Relaxed structures: In4N2AsSb

In In4N2AsSb, every In atom was replaced by Al or Ga. Each began in the structure of In4N2AsSb, and the atoms and the lattice relaxed within its symmetry.

In4N2AsSb (Pmm2), relaxed in r2SCAN (our DFT code):
{"group": "Pmm2", "cell": {"a": 3.914, "b": 8.03, "c": 5.743}, "sites": [["As", "1d", 0.5, 0.5, 0.998], ["In", "1a", 0, 0, 0.3392], ["In", "1b", 0, 0.5, 0.2909], ["In", "2h", 0.5, 0.2648, 0.691], ["N", "2g", 0, 0.2588, 0.498], ["Sb", "1c", 0.5, 0, 0.9939]]}

In4N2AsSb (Pmm2), relaxed in PBEsol (our DFT code):
{"group": "Pmm2", "cell": {"a": 3.861, "b": 8.006, "c": 5.77}, "sites": [["As", "1d", 0.5, 0.5, 0.9969], ["In", "1a", 0, 0, 0.3437], ["In", "1b", 0, 0.5, 0.2918], ["In", "2h", 0.5, 0.2656, 0.691], ["N", "2g", 0, 0.2592, 0.497], ["Sb", "1c", 0.5, 0, 0.9916]]}

In4N2AsSb (Pmm2), relaxed in BEEF-vdW (VASP):
{"group": "Pmm2", "cell": {"a": 3.953, "b": 8.168, "c": 5.916}, "sites": [["As", "1d", 0.5, 0.5, 0.9973], ["In", "1a", 0, 0, 0.34], ["In", "1b", 0, 0.5, 0.29], ["In", "2h", 0.5, 0.2653, 0.6925], ["N", "2g", 0, 0.2592, 0.4979], ["Sb", "1c", 0.5, 0, 0.9919]]}

In4N2AsSb (Pmm2), relaxed in r2SCAN+rVV10 (VASP):
{"group": "Pmm2", "cell": {"a": 3.904, "b": 8.018, "c": 5.718}, "sites": [["As", "1d", 0.5, 0.5, 0.9979], ["In", "1a", 0, 0, 0.3396], ["In", "1b", 0, 0.5, 0.2908], ["In", "2h", 0.5, 0.2648, 0.6913], ["N", "2g", 0, 0.2589, 0.4977], ["Sb", "1c", 0.5, 0, 0.9937]]}

In4N2AsSb (Pmm2), relaxed in vdW-DF (SIESTA):
{"group": "Pmm2", "cell": {"a": 4.022, "b": 8.285, "c": 5.99}, "sites": [["As", "1d", 0.5, 0.5, 0.9974], ["In", "1a", 0, 0, 0.3365], ["In", "1b", 0, 0.5, 0.2889], ["In", "2h", 0.5, 0.2648, 0.6939], ["N", "2g", 0, 0.2589, 0.4985], ["Sb", "1c", 0.5, 0, 0.9924]]}

Al4N2AsSb (Pmm2), relaxed in BEEF-vdW (VASP):
{"group": "Pmm2", "cell": {"a": 3.359, "b": 7.37, "c": 5.47}, "sites": [["Al", "1a", 0, 0, 0.3967], ["Al", "1b", 0, 0.5, 0.3052], ["Al", "2h", 0.5, 0.2648, 0.6682], ["As", "1d", 0.5, 0.5, 0.9846], ["N", "2g", 0, 0.2731, 0.4926], ["Sb", "1c", 0.5, 0, 0.9919]]}

Ga4N2AsSb (Pmm2), unstable to distortion according to a learned potential, relaxed in PBEsol (our DFT code):
{"group": "Pmm2", "cell": {"a": 3.182, "b": 8.213, "c": 5.52}, "sites": [["As", "1d", 0.5, 0.5, 0.9825], ["Ga", "1a", 0, 0, 0.4], ["Ga", "1b", 0, 0.5, 0.327], ["Ga", "2h", 0.5, 0.2767, 0.6842], ["N", "2g", 0, 0.2952, 0.4932], ["Sb", "1c", 0.5, 0, 0.9358]]}

Ga4N2AsSb (Pmm2), unstable to distortion according to a learned potential, relaxed in BEEF-vdW (VASP):
{"group": "Pmm2", "cell": {"a": 3.245, "b": 8.49, "c": 5.689}, "sites": [["As", "1d", 0.5, 0.5, 0.9903], ["Ga", "1a", 0, 0, 0.389], ["Ga", "1b", 0, 0.5, 0.3311], ["Ga", "2h", 0.5, 0.2824, 0.685], ["N", "2g", 0, 0.3021, 0.5011], ["Sb", "1c", 0.5, 0, 0.9173]]}

Ga4N2AsSb (Pmm2), unstable to distortion according to a learned potential, relaxed in r2SCAN+rVV10 (VASP):
{"group": "Pmm2", "cell": {"a": 3.203, "b": 8.192, "c": 5.496}, "sites": [["As", "1d", 0.5, 0.5, 0.983], ["Ga", "1a", 0, 0, 0.3962], ["Ga", "1b", 0, 0.5, 0.3249], ["Ga", "2h", 0.5, 0.2761, 0.6847], ["N", "2g", 0, 0.2952, 0.4941], ["Sb", "1c", 0.5, 0, 0.9385]]}

Ga4N2AsSb (Pmm2), unstable to distortion according to a learned potential, relaxed in HSE06 (our DFT code):
{"group": "Pmm2", "cell": {"a": 3.188, "b": 8.326, "c": 5.547}, "sites": [["As", "1d", 0.5, 0.5, 0.9828], ["Ga", "1a", 0, 0, 0.3899], ["Ga", "1b", 0, 0.5, 0.3351], ["Ga", "2h", 0.5, 0.2755, 0.6835], ["N", "2g", 0, 0.2998, 0.4983], ["Sb", "1c", 0.5, 0, 0.9285]]}

Ga4N2AsSb (Pmm2), unstable to distortion according to a learned potential, relaxed in vdW-DF (SIESTA):
{"group": "Pmm2", "cell": {"a": 3.298, "b": 8.634, "c": 5.799}, "sites": [["As", "1d", 0.5, 0.5, 0.9931], ["Ga", "1a", 0, 0, 0.383], ["Ga", "1b", 0, 0.5, 0.3335], ["Ga", "2h", 0.5, 0.2838, 0.6859], ["N", "2g", 0, 0.3026, 0.5026], ["Sb", "1c", 0.5, 0, 0.9132]]}
